Relaxed structures: InGa2Al3N6

One point defect at a time was put into InGa2Al3N6: Al vacancy (site 3 of 3); Ga vacancy (site 1 of 2); H interstitial. The perfect cell has 36 atoms. Its lattice was held, and the atoms relaxed.

A neutral Al vacancy (site 3 of 3) in InGa2Al3N6 (P3m1), 36-atom cell, spin-polarized, relaxed in PBEsol (VASP):
{"group": "P31m", "cell": {"a": 5.543, "c": 15.634}, "sites": [["Al", "1a", 0, 0, 0.3194], ["Al", "2b", "1/3", "2/3", 0.0126], ["Al", "2b", "1/3", "2/3", 0.3236], ["Al", "3c", 0, 0.3333, 0.167], ["Ga", "3c", 0, 0.3306, 0.4838], ["Ga", "3c", 0, 0.3373, 0.8475], ["In", "1a", 0, 0, 0.6716], ["In", "2b", "1/3", "2/3", 0.6661], ["N", "1a", 0, 0, 0.1467], ["N", "1a", 0, 0, 0.4427], ["N", "1a", 0, 0, 0.8094], ["N", "2b", "1/3", "2/3", 0.1326], ["N", "2b", "1/3", "2/3", 0.4457], ["N", "2b", "1/3", "2/3", 0.802], ["N", "3c", 0, 0.3287, 0.6075], ["N", "3c", 0, 0.3374, 0.2896], ["N", "3c", 0, 0.3916, 0.9668]]}

A neutral Ga vacancy (site 1 of 2) in InGa2Al3N6 (P3m1), 36-atom cell, spin-polarized, relaxed in PBEsol (VASP):
{"group": "P31m", "cell": {"a": 5.543, "c": 15.634}, "sites": [["Al", "1a", 0, 0, 0.1667], ["Al", "2b", "1/3", "2/3", 0.1646], ["Al", "3c", 0, 0.6642, 0.3221], ["Al", "3c", 0, 0.6674, 0.0084], ["Ga", "1a", 0, 0, 0.8479], ["Ga", "2b", "1/3", "2/3", 0.4912], ["Ga", "2b", "1/3", "2/3", 0.8481], ["In", "3c", 0, 0.6771, 0.6693], ["N", "1a", 0, 0, 0.2888], ["N", "1a", 0, 0, 0.6042], ["N", "1a", 0, 0, 0.9726], ["N", "2b", "1/3", "2/3", 0.2844], ["N", "2b", "1/3", "2/3", 0.6134], ["N", "2b", "1/3", "2/3", 0.9732], ["N", "3c", 0, 0.6141, 0.4406], ["N", "3c", 0, 0.6659, 0.8084], ["N", "3c", 0, 0.668, 0.1291]]}

A neutral H interstitial in InGa2Al3N6 (P3m1), 36-atom cell, relaxed in PBEsol (VASP):
{"group": "P31m", "cell": {"a": 5.543, "c": 15.634}, "sites": [["Al", "1a", 0, 0, 0.0124], ["Al", "1a", 0, 0, 0.3262], ["Al", "2b", "1/3", "2/3", 0.0156], ["Al", "2b", "1/3", "2/3", 0.3212], ["Al", "3c", 0, 0.3311, 0.1688], ["Ga", "3c", 0, 0.3446, 0.4819], ["Ga", "3c", 0, 0.3454, 0.856], ["H", "1a", 0, 0, 0.7654], ["In", "1a", 0, 0, 0.6345], ["In", "2b", "1/3", "2/3", 0.6721], ["N", "1a", 0, 0, 0.1325], ["N", "1a", 0, 0, 0.4481], ["N", "1a", 0, 0, 0.8318], ["N", "2b", "1/3", "2/3", 0.1354], ["N", "2b", "1/3", "2/3", 0.4406], ["N", "2b", "1/3", "2/3", 0.8126], ["N", "3c", 0, 0.3305, 0.2886], ["N", "3c", 0, 0.3372, 0.9804], ["N", "3c", 0, 0.3582, 0.6045]]}
